Computed properties of SrAgBiS3 (P21/m)

SrAgBiS3 was derived from SrAgBiSe3 (P21/m) by replacing Se by S.

Method
Structure relaxed by HSE06 in the program VASP. Also run on that structure: r2SCAN+D3(BJ) (GPAW). Relaxed separately: r2SCAN (VASP) and the machine-learned potential SevenNet-0+D3(BJ).

Computing times, on virtual CPUs of a shared Intel Xeon server
Method | k-points | One run
HSE06 (VASP) | 2×3×2 | not given
r2SCAN (VASP) | 3×6×3 | not given
r2SCAN+D3(BJ) (GPAW) | 3×6×3 | 4.8 min on 4 CPUs
PBEsol0 (VASP) | 2×3×2 | not given
G0W0@r2SCAN (VASP) | 2×3×2 | not given
SevenNet-0+D3(BJ) | n/a | under 1 s on 1 CPU
One run is the wall time to compute the 12-atom cell from scratch, at fixed geometry with those k-points, plus any analysis of its bands, orbitals and charges, which differs between methods. Semilocal runs correct the energies, forces and stresses of HSE06 (VASP) for a coarse k-mesh, and a single run's time leaves them out.

Spin-orbit coupling is left out of the properties listed below, though the crystal holds Bi. The formation energy's elemental references include the S8 molecule. The HSE06 k-mesh is coarse, which can put its gap about 0.1 eV off.

Structure
data_SrAgBiS3
_symmetry_space_group_name_H-M 'P21/m'
_symmetry_Int_Tables_number 11
_cell_length_a 8.396
_cell_length_b 4.073
_cell_length_c 8.94
_cell_angle_alpha 90
_cell_angle_beta 103.14
_cell_angle_gamma 90
loop_
_atom_site_label
_atom_site_fract_x
_atom_site_fract_y
_atom_site_fract_z
S1 0.1064 0.75 0.3797
S2 0.4311 0.25 0.6529
S3 0.2396 0.25 0.0005
Sr1 0.8098 0.25 0.2608
Ag1 0.0945 0.75 0.0888
Bi1 0.3287 0.25 0.34

Stability
At 0 K, SevenNet-0+D3(BJ) finds no imaginary vibration in a supercell of 24 atoms.

Properties
Property | HSE06 | r2SCAN | SevenNet-0+D3(BJ) | r2SCAN+D3(BJ)
Band gap (eV) | 1.90 | 1.42 | n/a | 1.36
Formation energy (eV/atom) | −0.913 | −1.004 | −0.977 | n/a
Volume per atom (Å³) | 24.81 | 24.83 | 23.84 | n/a
Bulk modulus (GPa) | n/a | n/a | 48 | n/a

In HSE06 the gap is nearly direct; the valence edge is mainly S p and Ag d; the conduction edge is mainly Bi p and S s. The hybrid PBEsol0 in the program VASP disagrees on the band gap, giving 2.52 eV.